Relaxed structures: GdHgGa

A uniaxial stress strained GdHgGa along [1-100]. Positive strain is tensile. The atoms and the rest of the lattice relaxed, so that the only stress is the imposed one.

GdHgGa (P63/mmc), -1% uniaxial strain along [1-100], spin-polarized, relaxed in PBEsol (VASP):
{"group": "Cmcm", "cell": {"a": 4.619, "b": 7.909, "c": 7.173}, "sites": [["Ga", "4c", 0, 0.3326, 0.25], ["Gd", "4a", 0, 0, 0], ["Hg", "4c", 0, 0.3334, 0.75]]}

GdHgGa (P63/mmc), +1% uniaxial strain along [1-100], spin-polarized, relaxed in PBEsol (VASP):
{"group": "Cmcm", "cell": {"a": 4.604, "b": 8.069, "c": 7.1}, "sites": [["Ga", "4c", 0, 0.334, 0.75], ["Gd", "4a", 0, 0, 0], ["Hg", "4c", 0, 0.3331, 0.25]]}

GdHgGa (P63/mmc), +2% uniaxial strain along [1-100], spin-polarized, relaxed in PBEsol (VASP):
{"group": "Cmcm", "cell": {"a": 4.596, "b": 8.148, "c": 7.07}, "sites": [["Ga", "4c", 0, 0.3347, 0.75], ["Gd", "4a", 0, 0, 0], ["Hg", "4c", 0, 0.3329, 0.25]]}

GdHgGa (P63/mmc), +2% uniaxial strain along [1-100], other dimensions held, spin-polarized, relaxed in PBEsol (VASP):
{"group": "Cmcm", "cell": {"a": 4.612, "b": 8.148, "c": 7.133}, "sites": [["Ga", "4c", 0, 0.3346, 0.75], ["Gd", "4a", 0, 0, 0], ["Hg", "4c", 0, 0.3329, 0.25]]}
